Relaxed structures: CrNbN2

In CrNbN2, the spins of the Cr atoms were started parallel, alternating in sign from one plane of Cr to the next, or absent. Indices refer to the conventional cell of the ordered crystal (P-6m2). On the hexagonal axes of the simpler crystal in which Cr and Nb aren't told apart, (0001) is of the type {0001}, (10-10) is of the type {10-10} and (10-11) is of the type {20-21}. The atoms, the lattice and the sizes of the moments relaxed in each state.

CrNbN2 (P-6m2), spins ferromagnetic, relaxed in PBEsol (Quantum ESPRESSO):
{"group": "P-6m2", "cell": {"a": 2.827, "c": 5.407}, "sites": [["Cr", "1e", "2/3", "1/3", 0], ["N", "2h", "1/3", "2/3", 0.2322], ["Nb", "1f", "2/3", "1/3", 0.5]]}

CrNbN2 (P-6m2), spins ferromagnetic, relaxed in r2SCAN+rVV10 (VASP):
{"group": "P-6m2", "cell": {"a": 2.857, "c": 5.419}, "sites": [["Cr", "1e", "2/3", "1/3", 0], ["N", "2h", "1/3", "2/3", 0.2328], ["Nb", "1f", "2/3", "1/3", 0.5]]}

CrNbN2 (P-6m2), spins alternating (0001) planes, relaxed in PBEsol (Quantum ESPRESSO):
{"group": "P-6m2", "cell": {"a": 2.825, "c": 5.405}, "sites": [["Cr", "1e", "2/3", "1/3", 0], ["N", "2h", "1/3", "2/3", 0.2322], ["Nb", "1f", "2/3", "1/3", 0.5]]}

CrNbN2 (started in P-6m2), spins alternating (10-10) planes, relaxed in PBEsol (Quantum ESPRESSO):
{"group": "Amm2", "cell": {"a": 5.404, "b": 2.839, "c": 4.897}, "sites": [["Cr", "2a", 0, 0, 0.3333], ["N", "4c", 0.2329, 0, 0.6669], ["Nb", "2b", 0.5, 0, 0.3329]]}

CrNbN2 (started in P-6m2), spins alternating (10-11) planes, relaxed in PBEsol (Quantum ESPRESSO):
{"group": "Amm2", "cell": {"a": 5.407, "b": 2.831, "c": 4.899}, "sites": [["Cr", "2a", 0, 0, 0.6664], ["N", "4c", 0.2329, 0, 0.3332], ["Nb", "2b", 0.5, 0, 0.6672]]}

CrNbN2 (P-6m2), no spin, relaxed in PBEsol (Quantum ESPRESSO):
{"group": "P-6m2", "cell": {"a": 2.825, "c": 5.405}, "sites": [["Cr", "1e", "2/3", "1/3", 0], ["N", "2h", "1/3", "2/3", 0.2321], ["Nb", "1f", "2/3", "1/3", 0.5]]}

CrNbN2 (P-6m2), no spin, relaxed in r2SCAN+rVV10 (VASP):
{"group": "P-6m2", "cell": {"a": 2.849, "c": 5.412}, "sites": [["Cr", "1e", "2/3", "1/3", 0], ["N", "2h", "1/3", "2/3", 0.2329], ["Nb", "1f", "2/3", "1/3", 0.5]]}
